Relaxed structures: In3Te

Films of In3Te were cut with (001) or (110) faces. Each has the bulk's composition, and bare surfaces. The in-plane lattice was held at the bulk's, and all atoms relaxed.

In3Te (Pnma), relaxed in PBEsol:
{"group": "Pnma", "cell": {"a": 8.294, "b": 8.299, "c": 6.454}, "sites": [["In", "4c", 0.0142, 0.75, 0.9088], ["In", "8d", 0.2492, 0.0123, 0.208], ["Te", "4c", 0.0034, 0.75, 0.3764]]}

The (001) surface of In3Te (Pnma), 9.7 Å film, relaxed in PBEsol:
24
Lattice="8.2975 0 0 0 8.2949 0 0 0 21.5087" pbc="T T F"
In 8.291 2.074 6.612
Te 4.138 6.221 6.715
In 2.052 0.034 7.607
In 6.229 0.033 7.597
In 2.052 4.113 7.607
In 6.229 4.115 7.597
Te 8.287 6.221 8.378
In 4.143 2.074 8.636
In 4.138 6.221 9.657
Te 8.287 2.074 9.759
In 6.215 4.307 10.749
In 6.215 8.135 10.749
In 2.066 4.307 10.76
In 2.066 8.135 10.76
Te 4.138 2.074 11.749
In 8.287 6.221 11.851
In 8.292 2.074 12.872
Te 4.138 6.221 13.13
In 2.08 0.033 13.912
In 6.2 0.034 13.901
In 2.08 4.115 13.912
In 6.2 4.113 13.901
Te 8.287 6.221 14.794
In 4.142 2.074 14.896

The (110) surface of In3Te (Pnma), 8.8 Å film, relaxed in PBEsol:
24
Lattice="11.7326 0 0 0 6.4541 0 0 0 19.0352" pbc="T T F"
Te 4.672 2.408 6.242
Te 10.55 5.634 6.243
In 7.63 4.641 6.449
In 1.757 1.377 6.457
In 7.592 1.469 6.708
In 1.735 4.66 6.706
In 10.633 2.568 6.886
In 4.765 5.797 6.876
In 4.713 2.162 9.189
In 10.587 5.373 9.189
In 7.327 0.486 9.512
Te 1.464 0.764 9.525
In 1.472 3.713 9.523
Te 7.334 3.991 9.51
In 9.945 2.146 9.847
In 4.085 5.389 9.846
In 9.898 5.795 12.149
In 4.034 2.57 12.159
In 7.064 1.433 12.329
In 1.207 4.697 12.327
In 1.169 1.414 12.586
In 7.042 4.604 12.578
Te 9.981 2.407 12.792
Te 4.127 5.635 12.793
